Relaxed structures: P4N6O

In P4N6O, one N atom in 24 (3-fold site) was replaced by As, Se or Sb. All runs used one cell of 44 atoms, in which the atoms and the lattice relaxed.

P4N6O (Pnnm), relaxed in r2SCAN+rVV10:
{"group": "Pnnm", "cell": {"a": 6.091, "b": 6.851, "c": 6.839}, "sites": [["N", "4g", 0.103, 0.1365, 0], ["N", "8h", 0.1751, 0.878, 0.2983], ["O", "2c", 0, 0.5, 0], ["P", "4e", 0, 0, 0.1857], ["P", "4g", 0.2061, 0.3596, 0]]}

As substituting for N (3-fold site) in P4N6O (Pnnm), 1 in 24, relaxed in HSE06:
44
Lattice="-6.1172 -0.0538 -6.8835 6.1172 0.0538 -6.8835 6.0567 -6.8918 0" pbc="T T T"
P -0.183 -0.17 -12.358
N 4.638 -6.316 -11.722
P 3.081 -3.419 -11.609
N 0.659 -1.116 -11.42
P 4.134 -5.994 -10.269
N 3.645 -4.391 -10.312
N 2.567 -2.398 -10.345
P 1.743 -0.958 -10.314
O 2.765 -6.78 -9.924
P 3.106 -3.345 -9.076
N 5.046 -6.166 -9.011
N 1.296 -0.698 -8.836
N 8.164 -4.237 -8.261
N 1.872 -3.837 -8.284
N 4.283 -2.747 -8.276
N -2.022 -2.58 -8.256
P 6.138 -6.875 -8.157
As 1.363 -6.324 -6.884
N 6.662 -5.866 -6.884
P 7.429 -4.374 -6.884
P 1.271 -4.146 -6.884
O -0.206 -3.616 -6.884
O 6.287 -3.304 -6.884
P -1.288 -2.457 -6.884
P 4.924 -2.523 -6.884
N -0.53 -0.963 -6.884
N 5.409 -0.945 -6.884
P 6.138 -6.875 -5.61
N 8.164 -4.237 -5.506
N 1.872 -3.837 -5.483
N 4.283 -2.747 -5.491
N -2.022 -2.58 -5.511
N 1.296 -0.698 -4.931
N 5.046 -6.166 -4.756
P 3.106 -3.345 -4.691
O 2.765 -6.78 -3.843
P 4.134 -5.994 -3.498
N 3.645 -4.391 -3.455
P 1.743 -0.958 -3.453
N 2.567 -2.398 -3.422
N 0.659 -1.116 -2.347
P 3.081 -3.419 -2.158
N 4.638 -6.316 -2.045
P -0.183 -0.17 -1.409

As substituting for N (3-fold site) in P4N6O (Pnnm), 1 in 24, relaxed in PBEsol:
44
Lattice="-6.1181 -0.0531 -6.9222 6.1181 0.0531 -6.9222 6.0584 -6.9051 0" pbc="T T T"
P -0.191 -0.164 -12.427
N 4.61 -6.334 -11.792
P 3.088 -3.424 -11.675
N 0.639 -1.136 -11.484
N 3.654 -4.396 -10.366
N 2.568 -2.4 -10.404
P 1.738 -0.958 -10.381
P 4.134 -6.004 -10.321
O 2.753 -6.78 -9.94
N 5.057 -6.168 -9.058
P 3.103 -3.349 -9.123
N 1.32 -0.701 -8.884
N 8.18 -4.271 -8.314
N 1.849 -3.831 -8.337
N 4.298 -2.759 -8.327
N -2.024 -2.554 -8.308
P 6.152 -6.89 -8.205
As 1.39 -6.355 -6.922
N 6.669 -5.874 -6.922
P 7.446 -4.384 -6.922
P 1.265 -4.168 -6.922
O -0.244 -3.678 -6.922
O 6.327 -3.271 -6.922
P -1.288 -2.463 -6.922
P 4.928 -2.525 -6.922
N -0.511 -0.976 -6.922
N 5.39 -0.933 -6.922
P 6.152 -6.89 -5.639
N 8.18 -4.271 -5.531
N 1.849 -3.831 -5.508
N 4.298 -2.759 -5.517
N -2.024 -2.554 -5.536
N 1.32 -0.701 -4.961
N 5.057 -6.168 -4.786
P 3.103 -3.349 -4.721
O 2.753 -6.78 -3.905
P 4.134 -6.004 -3.524
N 3.654 -4.396 -3.478
P 1.738 -0.958 -3.463
N 2.568 -2.4 -3.44
N 0.639 -1.136 -2.36
P 3.088 -3.424 -2.17
N 4.61 -6.334 -2.052
P -0.191 -0.164 -1.417

As substituting for N (3-fold site) in P4N6O (Pnnm), 1 in 24, relaxed in r2SCAN:
44
Lattice="-6.1045 -0.0521 -6.8974 6.1045 0.0521 -6.8974 6.0459 -6.8859 0" pbc="T T T"
P -0.188 -0.17 -12.379
N 4.61 -6.318 -11.746
P 3.081 -3.414 -11.633
N 0.641 -1.129 -11.436
N 2.567 -2.391 -10.364
P 4.125 -5.988 -10.284
N 3.643 -4.386 -10.329
P 1.736 -0.957 -10.339
O 2.75 -6.764 -9.917
P 3.097 -3.342 -9.089
N 5.043 -6.157 -9.027
N 1.313 -0.692 -8.852
N 8.158 -4.247 -8.282
N 1.845 -3.811 -8.305
N 4.287 -2.765 -8.292
N -2.017 -2.557 -8.276
P 6.136 -6.869 -8.176
As 1.38 -6.329 -6.897
N 6.651 -5.855 -6.897
P 7.426 -4.369 -6.897
P 1.264 -4.148 -6.897
O -0.234 -3.656 -6.897
O 6.308 -3.268 -6.897
P -1.283 -2.456 -6.897
P 4.919 -2.524 -6.897
N -0.511 -0.972 -6.897
N 5.38 -0.937 -6.897
P 6.136 -6.869 -5.619
N 8.158 -4.247 -5.513
N 1.845 -3.811 -5.49
N 4.287 -2.765 -5.503
N -2.017 -2.557 -5.519
N 1.313 -0.692 -4.943
N 5.043 -6.157 -4.767
P 3.097 -3.342 -4.705
O 2.75 -6.764 -3.878
P 4.125 -5.988 -3.51
N 3.643 -4.386 -3.466
P 1.736 -0.957 -3.456
N 2.567 -2.391 -3.431
N 0.641 -1.129 -2.359
P 3.081 -3.414 -2.162
N 4.61 -6.318 -2.048
P -0.188 -0.17 -1.416

As substituting for N (3-fold site) in P4N6O (Pnnm), 1 in 24, relaxed in r2SCAN+rVV10:
44
Lattice="-6.0738 -0.0487 -6.8957 6.0738 0.0487 -6.8957 6.0192 -6.8694 0" pbc="T T T"
P -0.192 -0.169 -12.375
N 4.577 -6.298 -11.748
P 3.071 -3.404 -11.626
N 0.62 -1.135 -11.424
N 2.558 -2.383 -10.36
P 4.106 -5.972 -10.28
N 3.63 -4.373 -10.323
P 1.725 -0.954 -10.338
O 2.731 -6.74 -9.896
P 3.078 -3.335 -9.085
N 5.028 -6.141 -9.027
N 1.325 -0.688 -8.844
N 8.127 -4.252 -8.284
N 1.818 -3.792 -8.306
N 4.277 -2.775 -8.289
N -2.005 -2.532 -8.278
P 6.118 -6.853 -8.173
As 1.396 -6.326 -6.896
N 6.618 -5.835 -6.896
P 7.4 -4.358 -6.896
P 1.251 -4.146 -6.896
O -0.257 -3.681 -6.896
O 6.308 -3.232 -6.896
P -1.275 -2.451 -6.896
P 4.901 -2.52 -6.896
N -0.495 -0.976 -6.896
N 5.338 -0.929 -6.896
P 6.118 -6.853 -5.619
N 8.127 -4.252 -5.508
N 1.818 -3.792 -5.486
N 4.277 -2.775 -5.502
N -2.005 -2.532 -5.513
N 1.325 -0.688 -4.947
N 5.028 -6.141 -4.765
P 3.078 -3.335 -4.706
O 2.731 -6.74 -3.896
P 4.106 -5.972 -3.511
N 3.63 -4.373 -3.468
P 1.725 -0.954 -3.454
N 2.558 -2.383 -3.431
N 0.62 -1.135 -2.367
P 3.071 -3.404 -2.165
N 4.577 -6.298 -2.043
P -0.192 -0.169 -1.416

Se substituting for N (3-fold site) in P4N6O (Pnnm), 1 in 24, spin-polarized, relaxed in HSE06:
44
Lattice="-6.1754 -0.0702 -6.8872 6.1754 0.0702 -6.8872 6.0953 -6.8021 0" pbc="T T T"
P -0.243 -0.164 -12.34
N 4.569 -6.335 -11.668
P 3.117 -3.387 -11.617
N 0.663 -1.115 -11.466
N 2.614 -2.334 -10.373
P 1.746 -0.921 -10.364
N 3.656 -4.338 -10.295
P 4.114 -5.945 -10.217
O 2.726 -6.671 -9.854
P 3.135 -3.26 -9.079
N 5.036 -6.117 -8.967
N 1.308 -0.639 -8.889
N 8.236 -4.161 -8.263
N 1.864 -3.651 -8.283
N 4.339 -2.723 -8.276
N -1.998 -2.617 -8.258
P 6.182 -6.799 -8.161
Se 1.509 -6.221 -6.887
N 6.707 -5.788 -6.887
P 7.494 -4.298 -6.887
P 1.329 -4.057 -6.887
O -0.208 -3.719 -6.887
O 6.362 -3.214 -6.887
P -1.259 -2.507 -6.887
P 4.978 -2.464 -6.887
N -0.463 -1.024 -6.887
N 5.436 -0.874 -6.887
P 6.182 -6.799 -5.613
N 8.236 -4.161 -5.511
N 1.864 -3.651 -5.492
N 4.339 -2.723 -5.498
N -1.998 -2.617 -5.517
N 1.308 -0.639 -4.885
N 5.036 -6.117 -4.807
P 3.135 -3.26 -4.695
O 2.726 -6.671 -3.921
P 4.114 -5.945 -3.557
N 3.656 -4.338 -3.479
N 2.614 -2.334 -3.402
P 1.746 -0.921 -3.411
N 0.663 -1.115 -2.308
P 3.117 -3.387 -2.157
N 4.569 -6.335 -2.106
P -0.243 -0.164 -1.435

Se substituting for N (3-fold site) in P4N6O (Pnnm), 1 in 24, spin-polarized, relaxed in PBEsol:
44
Lattice="-6.1819 -0.0695 -6.9238 6.1819 0.0695 -6.9238 6.1025 -6.8038 0" pbc="T T T"
P -0.256 -0.152 -12.4
N 4.528 -6.36 -11.73
P 3.129 -3.388 -11.679
N 0.64 -1.134 -11.526
N 2.62 -2.329 -10.431
P 1.74 -0.919 -10.43
P 4.112 -5.951 -10.261
N 3.669 -4.337 -10.346
O 2.708 -6.657 -9.855
P 3.136 -3.256 -9.123
N 5.049 -6.114 -9.01
N 1.337 -0.634 -8.936
N 8.256 -4.183 -8.313
N 1.843 -3.636 -8.333
N 4.359 -2.729 -8.324
N -1.992 -2.596 -8.307
P 0.102 0.001 -8.207
Se 1.542 -6.243 -6.924
N 6.72 -5.785 -6.924
P 7.516 -4.297 -6.924
P 1.332 -4.072 -6.924
O -0.231 -3.773 -6.924
O 6.405 -3.173 -6.924
P -1.252 -2.515 -6.924
P 4.987 -2.456 -6.924
N -0.438 -1.038 -6.924
N 5.426 -0.853 -6.924
P 0.102 0.001 -5.641
N 8.256 -4.183 -5.534
N 1.843 -3.636 -5.514
N 4.359 -2.729 -5.524
N -1.992 -2.596 -5.54
N 1.337 -0.634 -4.912
N 5.049 -6.114 -4.837
P 3.136 -3.256 -4.724
O 2.708 -6.657 -3.992
P 4.112 -5.951 -3.587
N 3.669 -4.337 -3.502
N 2.62 -2.329 -3.417
P 1.74 -0.919 -3.418
N 0.64 -1.134 -2.322
P 3.129 -3.388 -2.168
N 4.528 -6.36 -2.118
P -0.256 -0.152 -1.448

Se substituting for N (3-fold site) in P4N6O (Pnnm), 1 in 24, spin-polarized, relaxed in r2SCAN:
44
Lattice="-6.1653 -0.0693 -6.902 6.1653 0.0693 -6.902 6.0862 -6.786 0" pbc="T T T"
P -0.252 -0.157 -12.356
N 4.527 -6.342 -11.689
P 3.12 -3.377 -11.642
N 0.641 -1.128 -11.482
N 2.617 -2.321 -10.394
P 1.737 -0.917 -10.391
N 3.656 -4.326 -10.313
P 4.1 -5.934 -10.23
O 2.703 -6.642 -9.843
P 3.128 -3.249 -9.094
N 5.029 -6.103 -8.982
N 1.326 -0.627 -8.908
N 8.229 -4.16 -8.285
N 1.843 -3.624 -8.304
N 4.342 -2.726 -8.292
N -1.985 -2.6 -8.279
P 6.182 -6.783 -8.18
Se 1.555 -6.224 -6.902
N 6.697 -5.768 -6.902
P 7.491 -4.283 -6.902
P 1.332 -4.059 -6.902
O -0.222 -3.754 -6.902
O 6.379 -3.173 -6.902
P -1.248 -2.51 -6.902
P 4.974 -2.452 -6.902
N -0.44 -1.035 -6.902
N 5.416 -0.855 -6.902
P 6.182 -6.783 -5.624
N 8.229 -4.16 -5.519
N 1.843 -3.624 -5.5
N 4.342 -2.726 -5.511
N -1.985 -2.6 -5.525
N 1.326 -0.627 -4.896
N 5.029 -6.103 -4.822
P 3.128 -3.249 -4.71
O 2.703 -6.642 -3.961
P 4.1 -5.934 -3.574
N 3.656 -4.326 -3.491
N 2.617 -2.321 -3.41
P 1.737 -0.917 -3.413
N 0.641 -1.128 -2.322
P 3.12 -3.377 -2.162
N 4.527 -6.342 -2.115
P -0.252 -0.157 -1.447

Se substituting for N (3-fold site) in P4N6O (Pnnm), 1 in 24, spin-polarized, relaxed in r2SCAN+rVV10:
44
Lattice="-6.1387 -0.0663 -6.8996 6.1387 0.0663 -6.8996 6.0629 -6.7635 0" pbc="T T T"
P -0.257 -0.151 -12.35
N 4.49 -6.323 -11.688
P 3.112 -3.365 -11.635
N 0.62 -1.131 -11.469
N 2.608 -2.31 -10.39
P 1.726 -0.912 -10.388
N 3.647 -4.309 -10.307
P 4.081 -5.915 -10.223
O 2.683 -6.61 -9.823
P 3.113 -3.237 -9.089
N 5.013 -6.086 -8.979
N 1.338 -0.621 -8.899
N 8.201 -4.157 -8.286
N 1.822 -3.609 -8.305
N 4.332 -2.727 -8.289
N -1.971 -2.577 -8.279
P 6.166 -6.762 -8.176
Se 1.576 -6.22 -6.9
N 6.667 -5.742 -6.9
P 7.468 -4.267 -6.9
P 1.324 -4.057 -6.9
O -0.234 -3.771 -6.9
O 6.377 -3.136 -6.9
P -1.237 -2.506 -6.9
P 4.958 -2.442 -6.9
N -0.423 -1.039 -6.9
N 5.382 -0.841 -6.9
P 6.166 -6.762 -5.623
N 8.201 -4.157 -5.513
N 1.822 -3.609 -5.495
N 4.332 -2.727 -5.51
N -1.971 -2.577 -5.52
N 1.338 -0.621 -4.9
N 5.013 -6.086 -4.82
P 3.113 -3.237 -4.71
O 2.683 -6.61 -3.976
P 4.081 -5.915 -3.576
N 3.647 -4.309 -3.492
N 2.608 -2.31 -3.409
P 1.726 -0.912 -3.411
N 0.62 -1.131 -2.33
P 3.112 -3.365 -2.164
N 4.49 -6.323 -2.111
P -0.257 -0.151 -1.449

Sb substituting for N (3-fold site) in P4N6O (Pnnm), 1 in 24, relaxed in HSE06:
44
Lattice="-6.1136 -0.0624 -6.9033 6.1136 0.0624 -6.9033 6.0435 -6.877 0" pbc="T T T"
P -0.202 -0.184 -12.365
N 4.578 -6.355 -11.722
P 3.082 -3.415 -11.641
N 0.607 -1.173 -11.421
N 2.595 -2.366 -10.384
P 1.718 -0.958 -10.35
P 4.091 -5.994 -10.275
N 3.623 -4.383 -10.329
O 2.701 -6.749 -9.904
P 3.109 -3.306 -9.102
N 4.996 -6.172 -9.01
N 1.302 -0.657 -8.872
N 8.168 -4.23 -8.284
N 1.834 -3.681 -8.31
N 4.317 -2.783 -8.297
N -2.015 -2.59 -8.275
P 6.12 -6.859 -8.177
Sb 1.628 -6.426 -6.903
N 6.636 -5.841 -6.903
P 7.433 -4.356 -6.903
P 1.295 -4.082 -6.903
O -0.228 -3.674 -6.903
O 6.332 -3.246 -6.903
P -1.276 -2.48 -6.903
P 4.938 -2.514 -6.903
N -0.504 -0.986 -6.903
N 5.384 -0.922 -6.903
P 6.12 -6.859 -5.63
N 8.168 -4.23 -5.522
N 1.834 -3.681 -5.497
N 4.317 -2.783 -5.51
N -2.015 -2.59 -5.531
N 1.302 -0.657 -4.934
N 4.996 -6.172 -4.796
P 3.109 -3.306 -4.705
O 2.701 -6.749 -3.902
P 4.091 -5.994 -3.532
N 3.623 -4.383 -3.477
P 1.718 -0.958 -3.456
N 2.595 -2.366 -3.423
N 0.607 -1.173 -2.386
P 3.082 -3.415 -2.165
N 4.578 -6.355 -2.084
P -0.202 -0.184 -1.441

Sb substituting for N (3-fold site) in P4N6O (Pnnm), 1 in 24, relaxed in PBEsol:
44
Lattice="-6.1129 -0.0605 -6.9403 6.1129 0.0605 -6.9403 6.045 -6.8834 0" pbc="T T T"
P -0.212 -0.175 -12.431
N 4.544 -6.371 -11.789
P 3.09 -3.417 -11.703
N 0.585 -1.19 -11.483
N 3.63 -4.385 -10.38
N 2.596 -2.364 -10.441
P 1.712 -0.957 -10.417
P 4.091 -5.999 -10.322
O 2.688 -6.742 -9.912
N 5.01 -6.167 -9.055
P 3.102 -3.308 -9.146
N 1.331 -0.656 -8.92
N 1.805 -3.661 -8.359
N 8.181 -4.259 -8.335
N 4.333 -2.801 -8.345
N -2.012 -2.563 -8.326
P 6.138 -6.867 -8.223
Sb 1.659 -6.459 -6.94
N 6.644 -5.842 -6.94
P 7.448 -4.36 -6.94
P 1.291 -4.102 -6.94
O -0.261 -3.737 -6.94
O 6.373 -3.205 -6.94
P -1.271 -2.488 -6.94
P 4.941 -2.515 -6.94
N -0.48 -1 -6.94
N 5.36 -0.908 -6.94
P 6.138 -6.867 -5.658
N -2.012 -2.563 -5.555
N 8.181 -4.259 -5.545
N 1.805 -3.661 -5.521
N 4.333 -2.801 -5.535
N 1.331 -0.656 -4.961
N 5.01 -6.167 -4.825
P 3.102 -3.308 -4.735
O 2.688 -6.742 -3.969
P 4.091 -5.999 -3.559
N 3.63 -4.385 -3.5
P 1.712 -0.957 -3.464
N 2.596 -2.364 -3.44
N 0.585 -1.19 -2.398
P 3.09 -3.417 -2.178
N 4.544 -6.371 -2.092
P -0.212 -0.175 -1.449

Sb substituting for N (3-fold site) in P4N6O (Pnnm), 1 in 24, relaxed in r2SCAN:
44
Lattice="-6.0995 -0.0599 -6.9184 6.0995 0.0599 -6.9184 6.0322 -6.8677 0" pbc="T T T"
P -0.208 -0.182 -12.387
N 4.545 -6.356 -11.749
P 3.082 -3.408 -11.666
N 0.586 -1.183 -11.436
N 2.596 -2.356 -10.404
P 1.71 -0.956 -10.376
P 4.082 -5.986 -10.291
N 3.619 -4.376 -10.348
O 2.684 -6.729 -9.899
P 3.098 -3.301 -9.116
N 4.993 -6.162 -9.028
N 1.321 -0.648 -8.889
N 8.158 -4.236 -8.307
N 1.807 -3.652 -8.331
N 4.32 -2.804 -8.313
N -2.005 -2.568 -8.297
P 6.119 -6.849 -8.197
Sb 1.654 -6.435 -6.918
N 6.623 -5.825 -6.918
P 7.427 -4.347 -6.918
P 1.291 -4.083 -6.918
O -0.25 -3.714 -6.918
O 6.352 -3.205 -6.918
P -1.268 -2.482 -6.918
P 4.932 -2.513 -6.918
N -0.484 -0.995 -6.918
N 5.351 -0.913 -6.918
P 6.119 -6.849 -5.64
N 8.158 -4.236 -5.53
N 1.807 -3.652 -5.505
N 4.32 -2.804 -5.524
N -2.005 -2.568 -5.54
N 1.321 -0.648 -4.947
N 4.993 -6.162 -4.808
P 3.098 -3.301 -4.721
O 2.684 -6.729 -3.938
P 4.082 -5.986 -3.546
N 3.619 -4.376 -3.489
P 1.71 -0.956 -3.461
N 2.596 -2.356 -3.433
N 0.586 -1.183 -2.401
P 3.082 -3.408 -2.171
N 4.545 -6.356 -2.088
P -0.208 -0.182 -1.45

Sb substituting for N (3-fold site) in P4N6O (Pnnm), 1 in 24, relaxed in r2SCAN+rVV10:
44
Lattice="-6.067 -0.055 -6.9171 6.067 0.055 -6.9171 6.0054 -6.8494 0" pbc="T T T"
P -0.211 -0.178 -12.384
N 4.511 -6.334 -11.751
P 3.073 -3.397 -11.66
N 0.565 -1.187 -11.424
N 2.586 -2.347 -10.4
P 1.698 -0.953 -10.374
P 4.063 -5.968 -10.287
N 3.606 -4.362 -10.343
O 2.665 -6.701 -9.88
P 3.079 -3.294 -9.112
N 4.976 -6.145 -9.028
N 1.333 -0.644 -8.882
N 8.124 -4.239 -8.309
N 1.78 -3.634 -8.332
N 4.309 -2.815 -8.31
N -1.989 -2.544 -8.3
P 6.1 -6.832 -8.194
Sb 1.673 -6.433 -6.917
N 6.589 -5.803 -6.917
P 7.399 -4.335 -6.917
P 1.281 -4.082 -6.917
O -0.268 -3.736 -6.917
O 6.349 -3.167 -6.917
P -1.256 -2.478 -6.917
P 4.913 -2.508 -6.917
N -0.466 -0.999 -6.917
N 5.308 -0.904 -6.917
P 6.1 -6.832 -5.64
N 8.124 -4.239 -5.525
N 1.78 -3.634 -5.502
N 4.309 -2.815 -5.524
N -1.989 -2.544 -5.534
N 1.333 -0.644 -4.952
N 4.976 -6.145 -4.807
P 3.079 -3.294 -4.722
O 2.665 -6.701 -3.954
P 4.063 -5.968 -3.547
N 3.606 -4.362 -3.491
P 1.698 -0.953 -3.46
N 2.586 -2.347 -3.434
N 0.565 -1.187 -2.41
P 3.073 -3.397 -2.175
N 4.511 -6.334 -2.083
P -0.211 -0.178 -1.45
